Tetragonal Sc2CuAg from first principles

Sc2CuAg was derived from Sc2IrAg (Pmmm) by replacing Ir by Cu.

The geometry is from r2SCAN (our DFT code, 500 eV cutoff) under symmetry constraints. Values from PBEsol (our DFT code) follow a separate relaxation.

Computing times, on virtual CPUs of a shared AMD EPYC server
Method | k-points | One run
r2SCAN (our DFT code) | 11×11×5 | 34 s on 1 CPU
PBEsol (our DFT code) | 11×11×5 | 24 s on 1 CPU
MS2 (VASP) | 11×11×5 | not given
OFR2 (VASP) | 11×11×5 | not given
HSE06 (our DFT code) | 9×9×4 | 58 s on 2 CPUs
HSEsol+SOC (our DFT code) | 9×9×4 | 2.1 min on 8 CPUs
One run is the wall time to compute the 4-atom cell from scratch, at fixed geometry with those k-points, plus any analysis of its bands, orbitals and charges, which differs between methods.

The plasma energy is the unscreened one, from the bands' slopes on the Fermi surface, which was sampled on a fine grid of its own, and not on the k-mesh. It is not the plasmon's energy, which is shifted by transitions between bands. Among metals that have been measured, Drude fits to optical data mostly come within 10% of such values for simple and noble metals. They are up to about 40% lower for transition metals and their compounds, and lower still for strongly correlated ones. The mean over directions is a root mean square. The product ρλ of resistivity and mean free path follows from the Fermi surface alone, which was sampled on a fine grid of its own, and not on the k-mesh. It assumes one mean free path λ for all electrons, and gives neither ρ nor λ by itself. The smaller it is, the less resistivity a thin film's or wire's surfaces add. As a guide to real films it is rough: among metals that have been measured, fits to resistivity against thickness match it for some, and are larger for most, at times tenfold. The mean over directions is a harmonic one.

The crystal is tetragonal (P4/mmm). Its primitive cell in fractional coordinates:
a, b, c = 3.293, 3.293, 6.791 Å; α, β, γ = 90°, 90°, 90°
Sc 0 0 0.2332
Sc 0 0 0.7668
Ag 0.5 0.5 0.5
Cu 0.5 0.5 0

At 0 K, PBEsol finds an imaginary vibration in a supercell of 128 atoms, which may only come from too few k-points.

Property | Method and value
Formation energy (eV/atom) | r2SCAN gives −0.281, PBEsol gives −0.283
Volume per atom (Å³) | r2SCAN gives 18.42, PBEsol gives 17.92
Drude plasma energy (mean over directions), in eV | r2SCAN gives 4.89, PBEsol gives 4.62
Resistivity times mean free path, ρλ (mean over directions), in 10⁻¹⁶ Ω m² | r2SCAN gives 10.9, PBEsol gives 10.9

It has no band gap in r2SCAN, and the states at the Fermi level are mainly Sc d. It has none in HSE06 or HSEsol+SOC either.